AgNi2Cu3 (P6/mmm)

AgNi2Cu3 was derived from MgNi2Cu3 (P6/mmm) by replacing Mg by Ag.

How was it computed?
Structure relaxed by r2SCAN in our DFT code. Relaxed separately: the hybrid HSE06 (our DFT code), PBEsol (our DFT code) and the machine-learned potential PET-OMat-S.

Computing times, on virtual CPUs of a shared AMD EPYC server
Method | k-points | One run
r2SCAN (our DFT code) | 9×9×9 | 39 s on 1 CPU
r2SCAN (VASP) | 9×9×9 | not given
PBEsol (our DFT code) | 9×9×9 | 27 s on 1 CPU
r2SCAN+rVV10 (our DFT code) | 9×9×9 | 27 s on 1 CPU
HSE06 (our DFT code) | 7×7×7 | 36 s on 4 CPUs
HSE12s (our DFT code) | 7×7×7 | 44 s on 4 CPUs
PET-OMat-S | n/a | under 1 s on 1 CPU
One run is the wall time to compute the 6-atom cell from scratch, at fixed geometry with those k-points, plus any analysis of its bands, orbitals and charges, which differs between methods.

A machine-learned potential finds that this structure, once disturbed, distorts and gains at least 78 meV per atom. The properties listed below are for a state with no moment on Ni. HSE06 tends to make a metal's bands too wide and its moments too large, so a GGA is often nearer to measurement. The density of states is a broadened average over interpolated bands, and can be 20% or more from the value at the Fermi level itself. A review of the runs doubts the density of states from HSE06 (our DFT code) and HSE12s (our DFT code), as the k-mesh, or the interpolation on it, may be too coarse.

Where are the atoms?
Hexagonal, P6/mmm (No. 191), with a = 4.697 Å, c = 4.048 Å
Ag 1a (0, 0, 0)
Ni 2c (1/3, 2/3, 0)
Cu 3g (0, 1/2, 1/2)

What does the calculation predict?
Property | r2SCAN | HSE06 | PBEsol | PET-OMat-S
Formation energy (eV/atom) | 0.227 | 0.272 | 0.217 | 0.188
Volume per atom (Å³) | 12.89 | 13.27 | 12.70 | 13.27
Bulk modulus (GPa) | n/a | 124 | 155 | 134
Density of states at E_F (states/eV per atom) | 0.58 | 0.33 | 0.66 | n/a
Shear modulus (GPa) | n/a | 56 | 67 | 58
Debye temperature from elasticity (K) | n/a | 357 | 388 | 364
Highest phonon at Γ (cm⁻¹) | n/a | 343 | 378 | 357

It has no band gap in r2SCAN, and the states at the Fermi level are mainly Ni d. It has none in HSE06 or HSE12s either.

What is known of its stability?
At 0 K, PBEsol finds it unstable, with imaginary vibration at the zone centre (down to 93i cm⁻¹). In r2SCAN it is unstable against its elements.